Crystal record: LiAl2TaO6 (Pnnm)

LiAl2TaO6 was derived from LiLa2TaO6 (P21/c) by replacing La by Al.

Our DFT code relaxed the cell in r2SCAN, with our DFT code's soft PAW datasets, plane waves to 500 eV, Gaussian smearing of 0.02 eV. That geometry also served for the hybrid HSE06 (VASP). A copy was also relaxed with PBEsol (our DFT code).

Computing times, on virtual CPUs of a shared AMD EPYC server
Method | k-points | One run
r2SCAN (our DFT code) | 5×4×3 | 44 s on 1 CPU
PBEsol (our DFT code) | 5×4×3 | 29 s on 1 CPU
mBJ (VASP) | 5×4×3 | not given
DD-r2SCANH (our DFT code) | 3×2×2 | 74 s on 1 CPU
HSE06 (VASP) | 3×2×2 | not given
HSE06+BSE (VASP) | 5×4×3 | not given
One run is the wall time to compute the 20-atom cell from scratch, at fixed geometry with those k-points, plus any analysis of its bands, orbitals and charges, which differs between methods. One run of DD-r2SCANH (our DFT code) leaves out the run for its permittivity. The time of a method with +BSE in its name includes its semilocal bands and screening, but not the run whose gap it borrows.

An atom moved by 1.2 Å as the cell relaxed, so its bonds may not be those that it was built with. The cell's proportions changed by 24% as it relaxed. A machine-learned potential finds that this structure, once disturbed, distorts and gains at least 22 meV per atom.

data_LiAl2TaO6
_symmetry_space_group_name_H-M 'Pnnm'
_symmetry_Int_Tables_number 58
_cell_length_a 4.787
_cell_length_b 5.005
_cell_length_c 8.162
_cell_angle_alpha 90
_cell_angle_beta 90
_cell_angle_gamma 90
loop_
_atom_site_label
_atom_site_fract_x
_atom_site_fract_y
_atom_site_fract_z
Li1 0 0 0
O1 0.6818 0.159 0
O2 0.259 0.3272 0.1717
Al1 0.5 0 0.1958
Ta1 0 0 0.5

At 0 K, r2SCAN finds it unstable, with imaginary vibration at the zone centre (down to 285i cm⁻¹).

Band gap (eV): r2SCAN gives 4.20, HSE06 gives 5.27, PBEsol gives 3.63
Formation energy (eV/atom): r2SCAN gives −2.998, PBEsol gives −2.809
Volume per atom (Å³): r2SCAN gives 9.78, PBEsol gives 9.81
Bulk modulus (GPa): PBEsol gives 184
Harmonic-mean electron mass (m_e): r2SCAN gives 1.601, PBEsol gives 1.473

In r2SCAN the gap is indirect; the valence edge is mainly O p; the conduction edge is mainly Ta d. The hybrid DD-r2SCANH in our DFT code disagrees on the band gap, giving 6.64 eV. Excitons were added by the Bethe-Salpeter equation (HSE06+BSE, in VASP), on PBEsol bands moved rigidly to the gap of HSE06. In tests, such excitons' binding energies lay up to 35% above those of published calculations. The ions are held still. In a polar crystal their screening weakens the real binding, at times severalfold if it is well under 1 eV. The equation's k-mesh and limited bands can put its refractive index 5% off, or 10% near the absorption edge. HSE06's gap is often 1 to 3 eV too narrow in a wide-gap crystal, and about 1 eV in a thin film, which puts the excitons too low by as much, and an index up to 15% too high. In HSE06+BSE, the lowest direct exciton's binding energy is 1.09 eV, the lowest bright exciton's energy is 4.82 eV and the mean refractive index at 589 nm is 2.05. The binding energy counts from the smallest direct gap, and that exciton is dark or weak.